Relaxed structures: Zr2Fe

Shear strain was applied to Zr2Fe between [001] and [110]. The strain is the decrease of the right angle between them, in hundredths of a radian. Only the atoms relaxed in the strained cells.

Zr2Fe (I4/mcm), relaxed in MS2 (VASP):
{"group": "I4/mcm", "cell": {"a": 6.193, "c": 5.747}, "sites": [["Fe", "4a", 0, 0, 0.25], ["Zr", "8h", 0.1814, 0.3186, 0.5]]}

Zr2Fe (I4/mcm), +1.12% shear strain between [001] and [110], relaxed in r2SCAN (VASP):
{"group": "C2/m", "cell": {"a": 5.749, "b": 8.802, "c": 5.23, "beta": 122.7}, "sites": [["Fe", "4g", 0, 0.2499, 0], ["Zr", "4h", 0, 0.1811, 0.5], ["Zr", "4i", 0.1821, 0.5, 0.8623]]}

Zr2Fe (I4/mcm), +1.12% shear strain between [001] and [110], relaxed in PBEsol (VASP):
{"group": "C2/m", "cell": {"a": 5.649, "b": 8.735, "c": 5.175, "beta": 122.44}, "sites": [["Fe", "4g", 0, 0.2499, 0], ["Zr", "4h", 0, 0.1793, 0.5], ["Zr", "4i", 0.1802, 0.5, 0.8586]]}

Zr2Fe (I4/mcm), +1.12% shear strain between [001] and [110], relaxed in LDA (CP2K):
{"group": "C2/m", "cell": {"a": 5.598, "b": 8.652, "c": 5.126, "beta": 122.45}, "sites": [["Fe", "4g", 0, 0.2499, 0], ["Zr", "4h", 0, 0.179, 0.5], ["Zr", "4i", 0.1798, 0.5, 0.858]]}

Zr2Fe (I4/mcm), +2.25% shear strain between [001] and [110], relaxed in r2SCAN (VASP):
{"group": "C2/m", "cell": {"a": 5.75, "b": 8.802, "c": 5.203, "beta": 122.25}, "sites": [["Fe", "4g", 0, 0.2498, 0], ["Zr", "4h", 0, 0.1811, 0.5], ["Zr", "4i", 0.183, 0.5, 0.8623]]}

Zr2Fe (I4/mcm), +2.25% shear strain between [001] and [110], relaxed in PBEsol (VASP):
{"group": "C2/m", "cell": {"a": 5.65, "b": 8.735, "c": 5.148, "beta": 121.98}, "sites": [["Fe", "4g", 0, 0.2497, 0], ["Zr", "4h", 0, 0.1793, 0.5], ["Zr", "4i", 0.181, 0.5, 0.8585]]}

Zr2Fe (I4/mcm), +2.25% shear strain between [001] and [110], relaxed in LDA (CP2K):
{"group": "C2/m", "cell": {"a": 5.598, "b": 8.652, "c": 5.1, "beta": 121.99}, "sites": [["Fe", "4g", 0, 0.2498, 0], ["Zr", "4h", 0, 0.179, 0.5], ["Zr", "4i", 0.1806, 0.5, 0.8579]]}

Zr2Fe (I4/mcm), +3.38% shear strain between [001] and [110], relaxed in r2SCAN (VASP):
{"group": "C2/m", "cell": {"a": 5.75, "b": 8.802, "c": 5.175, "beta": 121.79}, "sites": [["Fe", "4g", 0, 0.2497, 0], ["Zr", "4h", 0, 0.1811, 0.5], ["Zr", "4i", 0.1839, 0.5, 0.8622]]}

Zr2Fe (I4/mcm), +3.38% shear strain between [001] and [110], relaxed in PBEsol (VASP):
{"group": "C2/m", "cell": {"a": 5.65, "b": 8.735, "c": 5.121, "beta": 121.52}, "sites": [["Fe", "4g", 0, 0.2496, 0], ["Zr", "4h", 0, 0.1792, 0.5], ["Zr", "4i", 0.1819, 0.5, 0.8584]]}

Zr2Fe (I4/mcm), +3.38% shear strain between [001] and [110], relaxed in MS2 (VASP):
{"group": "C2/m", "cell": {"a": 5.748, "b": 8.759, "c": 5.157, "beta": 121.91}, "sites": [["Fe", "4g", 0, 0.2497, 0], ["Zr", "4h", 0, 0.1813, 0.5], ["Zr", "4i", 0.1843, 0.5, 0.8627]]}

Zr2Fe (I4/mcm), +3.38% shear strain between [001] and [110], relaxed in LDA (CP2K):
{"group": "C2/m", "cell": {"a": 5.598, "b": 8.652, "c": 5.073, "beta": 121.53}, "sites": [["Fe", "4g", 0, 0.2497, 0], ["Zr", "4h", 0, 0.1789, 0.5], ["Zr", "4i", 0.1814, 0.5, 0.8578]]}
